Relaxed structures: Ti3HfCN3

In Ti3HfCN3, every Ti atom was replaced by Zr, Nb or Mo. Each began in the structure of Ti3HfCN3, and the atoms and the lattice relaxed within its symmetry.

Ti3HfCN3 (P4mm), relaxed in r2SCAN (our DFT code):
{"group": "P4mm", "cell": {"a": 3.072, "c": 8.731}, "sites": [["C", "1a", 0, 0, 0.743], ["Hf", "1a", 0, 0, 0.9971], ["N", "1a", 0, 0, 0.2546], ["N", "1b", 0.5, 0.5, 0.0064], ["N", "1b", 0.5, 0.5, 0.4987], ["Ti", "1a", 0, 0, 0.5], ["Ti", "1b", 0.5, 0.5, 0.2669], ["Ti", "1b", 0.5, 0.5, 0.7332]]}

Ti3HfCN3 (P4mm), relaxed in r2SCAN+SOC (our DFT code):
{"group": "P4mm", "cell": {"a": 3.072, "c": 8.729}, "sites": [["C", "1a", 0, 0, 0.7431], ["Hf", "1a", 0, 0, 0.9971], ["N", "1a", 0, 0, 0.2545], ["N", "1b", 0.5, 0.5, 0.0065], ["N", "1b", 0.5, 0.5, 0.4988], ["Ti", "1a", 0, 0, 0.4999], ["Ti", "1b", 0.5, 0.5, 0.2669], ["Ti", "1b", 0.5, 0.5, 0.7332]]}

Ti3HfCN3 (P4mm), relaxed in MS1 (VASP):
{"group": "P4mm", "cell": {"a": 3.072, "c": 8.733}, "sites": [["C", "1a", 0, 0, 0.7434], ["Hf", "1a", 0, 0, 0.9979], ["N", "1a", 0, 0, 0.2546], ["N", "1b", 0.5, 0.5, 0.005], ["N", "1b", 0.5, 0.5, 0.4987], ["Ti", "1a", 0, 0, 0.5006], ["Ti", "1b", 0.5, 0.5, 0.2623], ["Ti", "1b", 0.5, 0.5, 0.7374]]}

Zr3HfCN3 (P4mm), relaxed in MS1 (VASP):
{"group": "P4mm", "cell": {"a": 3.25, "c": 9.205}, "sites": [["C", "1a", 0, 0, 0.7533], ["Hf", "1a", 0, 0, 0.9967], ["N", "1a", 0, 0, 0.2456], ["N", "1b", 0.5, 0.5, 0.003], ["N", "1b", 0.5, 0.5, 0.4982], ["Zr", "1a", 0, 0, 0.5027], ["Zr", "1b", 0.5, 0.5, 0.2509], ["Zr", "1b", 0.5, 0.5, 0.7497]]}

Nb3HfCN3 (P4mm), unstable to distortion according to a learned potential, relaxed in PBEsol (our DFT code):
{"group": "P4mm", "cell": {"a": 3.126, "c": 8.907}, "sites": [["C", "1a", 0, 0, 0.748], ["Hf", "1a", 0, 0, 0.9987], ["N", "1a", 0, 0, 0.2492], ["N", "1b", 0.5, 0.5, 0.0016], ["N", "1b", 0.5, 0.5, 0.5007], ["Nb", "1a", 0, 0, 0.5006], ["Nb", "1b", 0.5, 0.5, 0.2572], ["Nb", "1b", 0.5, 0.5, 0.7441]]}

Nb3HfCN3 (P4mm), unstable to distortion according to a learned potential, relaxed in r2SCAN+SOC (our DFT code):
{"group": "P4mm", "cell": {"a": 3.145, "c": 8.985}, "sites": [["C", "1a", 0, 0, 0.7481], ["Hf", "1a", 0, 0, 0.9976], ["N", "1a", 0, 0, 0.2473], ["N", "1b", 0.5, 0.5, 0.0026], ["N", "1b", 0.5, 0.5, 0.5012], ["Nb", "1a", 0, 0, 0.5006], ["Nb", "1b", 0.5, 0.5, 0.2596], ["Nb", "1b", 0.5, 0.5, 0.743]]}

Nb3HfCN3 (P4mm), unstable to distortion according to a learned potential, relaxed in MS1 (VASP):
{"group": "P4mm", "cell": {"a": 3.136, "c": 8.964}, "sites": [["C", "1a", 0, 0, 0.7484], ["Hf", "1a", 0, 0, 0.9974], ["N", "1a", 0, 0, 0.2469], ["N", "1b", 0.5, 0.5, 0.0025], ["N", "1b", 0.5, 0.5, 0.5015], ["Nb", "1a", 0, 0, 0.5005], ["Nb", "1b", 0.5, 0.5, 0.2597], ["Nb", "1b", 0.5, 0.5, 0.7432]]}

Mo3HfCN3 (P4mm), unstable to distortion according to a learned potential, relaxed in PBEsol (our DFT code):
{"group": "P4mm", "cell": {"a": 3.047, "c": 8.94}, "sites": [["C", "1a", 0, 0, 0.7316], ["Hf", "1a", 0, 0, 0.989], ["Mo", "1a", 0, 0, 0.4878], ["Mo", "1b", 0.5, 0.5, 0.2775], ["Mo", "1b", 0.5, 0.5, 0.7532], ["N", "1a", 0, 0, 0.2371], ["N", "1b", 0.5, 0.5, 0.0122], ["N", "1b", 0.5, 0.5, 0.5117]]}

Mo3HfCN3 (P4mm), unstable to distortion according to a learned potential, relaxed in r2SCAN+SOC (our DFT code):
{"group": "P4mm", "cell": {"a": 3.053, "c": 9.099}, "sites": [["C", "1a", 0, 0, 0.7293], ["Hf", "1a", 0, 0, 0.9877], ["Mo", "1a", 0, 0, 0.4879], ["Mo", "1b", 0.5, 0.5, 0.2816], ["Mo", "1b", 0.5, 0.5, 0.7573], ["N", "1a", 0, 0, 0.2334], ["N", "1b", 0.5, 0.5, 0.0109], ["N", "1b", 0.5, 0.5, 0.5119]]}

Mo3HfCN3 (P4mm), unstable to distortion according to a learned potential, relaxed in MS1 (VASP):
{"group": "P4mm", "cell": {"a": 3.017, "c": 9.332}, "sites": [["C", "1a", 0, 0, 0.7173], ["Hf", "1a", 0, 0, 0.9893], ["Mo", "1a", 0, 0, 0.4858], ["Mo", "1b", 0.5, 0.5, 0.2817], ["Mo", "1b", 0.5, 0.5, 0.7712], ["N", "1a", 0, 0, 0.2286], ["N", "1b", 0.5, 0.5, 0.0169], ["N", "1b", 0.5, 0.5, 0.5093]]}

Mo3HfCN3 (P4mm), held on the lattice of Ti3HfCN3, relaxed in r2SCAN (our DFT code):
{"group": "P4mm", "cell": {"a": 3.073, "c": 8.731}, "sites": [["C", "1a", 0, 0, 0.734], ["Hf", "1a", 0, 0, 0.9909], ["Mo", "1a", 0, 0, 0.4878], ["Mo", "1b", 0.5, 0.5, 0.274], ["Mo", "1b", 0.5, 0.5, 0.7525], ["N", "1a", 0, 0, 0.2377], ["N", "1b", 0.5, 0.5, 0.0119], ["N", "1b", 0.5, 0.5, 0.5112]]}

Mo3HfCN3 (P4mm), held on the lattice of Ti3HfCN3, relaxed in PBEsol (our DFT code):
{"group": "P4mm", "cell": {"a": 3.052, "c": 8.662}, "sites": [["C", "1a", 0, 0, 0.7342], ["Hf", "1a", 0, 0, 0.9913], ["Mo", "1a", 0, 0, 0.4885], ["Mo", "1b", 0.5, 0.5, 0.2718], ["Mo", "1b", 0.5, 0.5, 0.7521], ["N", "1a", 0, 0, 0.2393], ["N", "1b", 0.5, 0.5, 0.0119], ["N", "1b", 0.5, 0.5, 0.5108]]}

Mo3HfCN3 (P4mm), held on the lattice of Ti3HfCN3, relaxed in r2SCAN+SOC (our DFT code):
{"group": "P4mm", "cell": {"a": 3.072, "c": 8.729}, "sites": [["C", "1a", 0, 0, 0.7339], ["Hf", "1a", 0, 0, 0.9908], ["Mo", "1a", 0, 0, 0.4877], ["Mo", "1b", 0.5, 0.5, 0.274], ["Mo", "1b", 0.5, 0.5, 0.7526], ["N", "1a", 0, 0, 0.2375], ["N", "1b", 0.5, 0.5, 0.0119], ["N", "1b", 0.5, 0.5, 0.5113]]}

Mo3HfCN3 (P4mm), held on the lattice of Ti3HfCN3, relaxed in MS1 (VASP):
{"group": "P4mm", "cell": {"a": 3.072, "c": 8.732}, "sites": [["C", "1a", 0, 0, 0.7332], ["Hf", "1a", 0, 0, 0.9898], ["Mo", "1a", 0, 0, 0.4866], ["Mo", "1b", 0.5, 0.5, 0.2743], ["Mo", "1b", 0.5, 0.5, 0.7547], ["N", "1a", 0, 0, 0.2363], ["N", "1b", 0.5, 0.5, 0.0128], ["N", "1b", 0.5, 0.5, 0.5124]]}
